Relaxed structures: Y6NiIn2

In Y6NiIn2, one Y atom in 18 (14-fold site) was replaced by Zr, Lu or Ta. All runs used one cell of 27 atoms, in which the atoms and the lattice relaxed.

Y6NiIn2 (P-62m), relaxed in r2SCAN:
{"group": "P-62m", "cell": {"a": 8.757, "c": 3.75}, "sites": [["In", "2d", "1/3", "2/3", 0.5], ["Ni", "1a", 0, 0, 0], ["Y", "3f", 0, 0.5998, 0], ["Y", "3g", 0, 0.2343, 0.5]]}

Y6NiIn2 (P-62m), relaxed in PBEsol:
{"group": "P-62m", "cell": {"a": 8.664, "c": 3.647}, "sites": [["In", "2d", "1/3", "2/3", 0.5], ["Ni", "1a", 0, 0, 0], ["Y", "3f", 0, 0.6004, 0], ["Y", "3g", 0, 0.2363, 0.5]]}

Y6NiIn2 (P-62m), relaxed in r2SCAN+SOC:
{"group": "P-62m", "cell": {"a": 8.752, "c": 3.752}, "sites": [["In", "2d", "1/3", "2/3", 0.5], ["Ni", "1a", 0, 0, 0], ["Y", "3f", 0, 0.4004, 0], ["Y", "3g", 0, 0.7658, 0.5]]}

Y6NiIn2 (P-62m), relaxed in HSE06:
{"group": "P-62m", "cell": {"a": 8.802, "c": 3.733}, "sites": [["In", "2d", "1/3", "2/3", 0.5], ["Ni", "1a", 0, 0, 0], ["Y", "3f", 0, 0.3998, 0], ["Y", "3g", 0, 0.767, 0.5]]}

Zr substituting for Y (14-fold site) in Y6NiIn2 (P-62m), 1 in 18, relaxed in r2SCAN:
{"group": "Amm2", "cell": {"a": 11.222, "b": 15.04, "c": 8.747}, "sites": [["In", "4d", 0, 0.1681, 0.4996], ["In", "8f", 0.3326, 0.1691, 0.4971], ["Ni", "2b", 0.5, 0, 0.9999], ["Ni", "4c", 0.1614, 0, 0.9842], ["Y", "2b", 0.5, 0, 0.3996], ["Y", "4c", 0.1648, 0, 0.4164], ["Y", "4c", 0.3315, 0, 0.7639], ["Y", "4d", 0, 0.1167, 0.1204], ["Y", "4e", 0.5, 0.1993, 0.7979], ["Y", "8f", 0.1629, 0.1946, 0.7996], ["Y", "8f", 0.3326, 0.1171, 0.1174], ["Zr", "2a", 0, 0, 0.779]]}

Zr substituting for Y (14-fold site) in Y6NiIn2 (P-62m), 1 in 18, relaxed in PBEsol:
{"group": "Amm2", "cell": {"a": 10.908, "b": 14.885, "c": 8.651}, "sites": [["In", "4d", 0, 0.1671, 0.5018], ["In", "8f", 0.3326, 0.1687, 0.4984], ["Ni", "2b", 0.5, 0, 0.9964], ["Ni", "4c", 0.1602, 0, 0.9853], ["Y", "2b", 0.5, 0, 0.3994], ["Y", "4c", 0.165, 0, 0.4117], ["Y", "4c", 0.33, 0, 0.7606], ["Y", "4d", 0, 0.1179, 0.1215], ["Y", "4e", 0.5, 0.1989, 0.7994], ["Y", "8f", 0.1632, 0.1953, 0.8013], ["Y", "8f", 0.3324, 0.1175, 0.1184], ["Zr", "2a", 0, 0, 0.7713]]}

Zr substituting for Y (14-fold site) in Y6NiIn2 (P-62m), 1 in 18, relaxed in r2SCAN+SOC:
{"group": "Amm2", "cell": {"a": 11.237, "b": 15.028, "c": 8.74}, "sites": [["In", "4d", 0, 0.1683, 0.4992], ["In", "8f", 0.3324, 0.1691, 0.4968], ["Ni", "2b", 0.5, 0, 0.0005], ["Ni", "4c", 0.1614, 0, 0.9843], ["Y", "2b", 0.5, 0, 0.3996], ["Y", "4c", 0.1646, 0, 0.417], ["Y", "4c", 0.3316, 0, 0.7642], ["Y", "4d", 0, 0.1167, 0.1205], ["Y", "4e", 0.5, 0.1993, 0.7976], ["Y", "8f", 0.1628, 0.1945, 0.7994], ["Y", "8f", 0.3325, 0.1172, 0.1175], ["Zr", "2a", 0, 0, 0.7793]]}

Zr substituting for Y (14-fold site) in Y6NiIn2 (P-62m), 1 in 18, relaxed in HSE06:
{"group": "Amm2", "cell": {"a": 11.176, "b": 15.134, "c": 8.783}, "sites": [["In", "4d", 0, 0.1683, 0.4982], ["In", "8f", 0.3329, 0.1694, 0.4952], ["Ni", "2b", 0.5, 0, 0.0019], ["Ni", "4c", 0.1618, 0, 0.9885], ["Y", "2b", 0.5, 0, 0.3994], ["Y", "4c", 0.1655, 0, 0.4166], ["Y", "4c", 0.3305, 0, 0.7671], ["Y", "4d", 0, 0.1164, 0.1209], ["Y", "4e", 0.5, 0.1985, 0.7964], ["Y", "8f", 0.1627, 0.1938, 0.7985], ["Y", "8f", 0.3332, 0.1171, 0.116], ["Zr", "2a", 0, 0, 0.7843]]}

Lu substituting for Y (14-fold site) in Y6NiIn2 (P-62m), 1 in 18, relaxed in r2SCAN:
{"group": "Amm2", "cell": {"a": 11.256, "b": 15.076, "c": 8.764}, "sites": [["In", "4e", 0.5, 0.1672, 0.5014], ["In", "8f", 0.1669, 0.1675, 0.5002], ["Lu", "2b", 0.5, 0, 0.767], ["Ni", "2a", 0, 0, 0.9973], ["Ni", "4c", 0.3348, 0, 0.9899], ["Y", "2a", 0, 0, 0.4009], ["Y", "4c", 0.1665, 0, 0.7636], ["Y", "4c", 0.3343, 0, 0.4054], ["Y", "4d", 0, 0.2, 0.8004], ["Y", "4e", 0.5, 0.1162, 0.1181], ["Y", "8f", 0.1671, 0.1167, 0.1177], ["Y", "8f", 0.3339, 0.1982, 0.8014]]}

Lu substituting for Y (14-fold site) in Y6NiIn2 (P-62m), 1 in 18, relaxed in PBEsol:
{"group": "Amm2", "cell": {"a": 10.934, "b": 14.946, "c": 8.671}, "sites": [["In", "4e", 0.5, 0.167, 0.501], ["In", "8f", 0.167, 0.1674, 0.5], ["Lu", "2b", 0.5, 0, 0.7654], ["Ni", "2a", 0, 0, 0.9982], ["Ni", "4c", 0.3346, 0, 0.9928], ["Y", "2a", 0, 0, 0.4001], ["Y", "4c", 0.1666, 0, 0.7623], ["Y", "4c", 0.3341, 0, 0.4034], ["Y", "4d", 0, 0.1997, 0.8003], ["Y", "4e", 0.5, 0.1172, 0.1187], ["Y", "8f", 0.167, 0.1177, 0.1186], ["Y", "8f", 0.3339, 0.1982, 0.8012]]}

Lu substituting for Y (14-fold site) in Y6NiIn2 (P-62m), 1 in 18, relaxed in r2SCAN+SOC:
{"group": "Amm2", "cell": {"a": 11.266, "b": 15.06, "c": 8.758}, "sites": [["In", "4d", 0, 0.1674, 0.5014], ["In", "8f", 0.3331, 0.1675, 0.5002], ["Lu", "2a", 0, 0, 0.7671], ["Ni", "2b", 0.5, 0, 0.9974], ["Ni", "4c", 0.1651, 0, 0.9893], ["Y", "2b", 0.5, 0, 0.4009], ["Y", "4c", 0.1656, 0, 0.4061], ["Y", "4c", 0.3336, 0, 0.7636], ["Y", "4d", 0, 0.1161, 0.1182], ["Y", "4e", 0.5, 0.2001, 0.8002], ["Y", "8f", 0.1661, 0.1981, 0.8014], ["Y", "8f", 0.3328, 0.1166, 0.1177]]}

Lu substituting for Y (14-fold site) in Y6NiIn2 (P-62m), 1 in 18, relaxed in HSE06:
{"group": "Amm2", "cell": {"a": 11.203, "b": 15.179, "c": 8.808}, "sites": [["In", "4d", 0, 0.1671, 0.5009], ["In", "8f", 0.3332, 0.1672, 0.5002], ["Lu", "2a", 0, 0, 0.7684], ["Ni", "2b", 0.5, 0, 0.9975], ["Ni", "4c", 0.1654, 0, 0.9935], ["Y", "2b", 0.5, 0, 0.4007], ["Y", "4c", 0.166, 0, 0.4026], ["Y", "4c", 0.3333, 0, 0.7655], ["Y", "4d", 0, 0.116, 0.1177], ["Y", "4e", 0.5, 0.1998, 0.8004], ["Y", "8f", 0.1665, 0.1987, 0.8012], ["Y", "8f", 0.3333, 0.1162, 0.1168]]}

Ta substituting for Y (14-fold site) in Y6NiIn2 (P-62m), 1 in 18, relaxed in r2SCAN:
{"group": "Amm2", "cell": {"a": 11.277, "b": 14.954, "c": 8.691}, "sites": [["In", "4d", 0, 0.1737, 0.4923], ["In", "8f", 0.3301, 0.1705, 0.492], ["Ni", "2b", 0.5, 0, 0.0153], ["Ni", "4c", 0.1591, 0, 0.9774], ["Ta", "2a", 0, 0, 0.7906], ["Y", "2b", 0.5, 0, 0.3975], ["Y", "4c", 0.1593, 0, 0.4341], ["Y", "4c", 0.3354, 0, 0.7654], ["Y", "4d", 0, 0.1158, 0.1235], ["Y", "4e", 0.5, 0.2001, 0.7935], ["Y", "8f", 0.1596, 0.1875, 0.7959], ["Y", "8f", 0.3318, 0.1185, 0.1181]]}

Ta substituting for Y (14-fold site) in Y6NiIn2 (P-62m), 1 in 18, relaxed in PBEsol:
{"group": "Amm2", "cell": {"a": 10.921, "b": 14.807, "c": 8.615}, "sites": [["In", "4d", 0, 0.1709, 0.4976], ["In", "8f", 0.3309, 0.1706, 0.4944], ["Ni", "2b", 0.5, 0, 0.9998], ["Ni", "4c", 0.1566, 0, 0.9798], ["Ta", "2a", 0, 0, 0.7794], ["Y", "2b", 0.5, 0, 0.3993], ["Y", "4c", 0.1613, 0, 0.4255], ["Y", "4c", 0.3301, 0, 0.7604], ["Y", "4d", 0, 0.1176, 0.1252], ["Y", "4e", 0.5, 0.1987, 0.7965], ["Y", "8f", 0.1601, 0.1894, 0.7995], ["Y", "8f", 0.3322, 0.1178, 0.1189]]}

Ta substituting for Y (14-fold site) in Y6NiIn2 (P-62m), 1 in 18, relaxed in r2SCAN+SOC:
{"group": "Amm2", "cell": {"a": 11.29, "b": 14.941, "c": 8.682}, "sites": [["In", "4d", 0, 0.1739, 0.4922], ["In", "8f", 0.3298, 0.1705, 0.492], ["Ni", "2b", 0.5, 0, 0.0161], ["Ni", "4c", 0.1592, 0, 0.9769], ["Ta", "2a", 0, 0, 0.7903], ["Y", "2b", 0.5, 0, 0.3974], ["Y", "4c", 0.1589, 0, 0.4344], ["Y", "4c", 0.3356, 0, 0.7656], ["Y", "4d", 0, 0.1157, 0.1235], ["Y", "4e", 0.5, 0.2004, 0.7933], ["Y", "8f", 0.1596, 0.1876, 0.7959], ["Y", "8f", 0.3317, 0.1185, 0.1182]]}

Ta substituting for Y (14-fold site) in Y6NiIn2 (P-62m), 1 in 18, relaxed in HSE06:
{"group": "Amm2", "cell": {"a": 11.166, "b": 15.075, "c": 8.755}, "sites": [["In", "4e", 0.5, 0.174, 0.4902], ["In", "8f", 0.1686, 0.1716, 0.489], ["Ni", "2a", 0, 0, 0.0116], ["Ni", "4c", 0.3417, 0, 0.9853], ["Ta", "2b", 0.5, 0, 0.7953], ["Y", "2a", 0, 0, 0.4009], ["Y", "4c", 0.168, 0, 0.7699], ["Y", "4c", 0.3387, 0, 0.4336], ["Y", "4d", 0, 0.1973, 0.7924], ["Y", "4e", 0.5, 0.1163, 0.1246], ["Y", "8f", 0.1673, 0.1181, 0.1169], ["Y", "8f", 0.3402, 0.1866, 0.7942]]}
